Relaxed structures: Ag4Te3

Films of Ag4Te3 with (10-11) faces were cut to different thicknesses. Each has the bulk's composition, and bare surfaces. The in-plane lattice was held at the bulk's, and all atoms relaxed.

The (10-11) surface of Ag4Te3 (R-3m), 3.6 Å film, relaxed in PBEsol:
7
Lattice="11.0778 0.0001 0 -0.7916 4.1123 0 0 0 15.7525" pbc="T T F"
Te 8.963 1.725 6.123
Ag 6.707 1.291 7.425
Ag 9.508 3.963 7.376
Te 4.747 3.046 7.876
Ag 3.579 0.689 8.328
Ag -0.013 2.13 8.377
Te 1.323 0.255 9.629

The (10-11) surface of Ag4Te3 (R-3m), 7.2 Å film, relaxed in PBEsol:
14
Lattice="11.0778 0.0001 0 -0.7916 4.1123 0 0 0 19.3568" pbc="T T F"
Te 4.357 2.971 6.637
Ag 3.158 0.608 7.26
Te 0.552 0.106 7.549
Te 7.093 1.365 7.821
Ag 9.766 1.88 8.356
Ag 3.52 2.81 9.156
Ag 7.687 3.612 9.399
Ag 1.807 0.348 9.958
Ag 5.975 1.15 10.201
Ag -0.272 2.08 11.001
Te 2.402 2.595 11.536
Te 8.942 3.854 11.808
Ag 6.337 3.352 12.097
Te 5.138 0.989 12.72
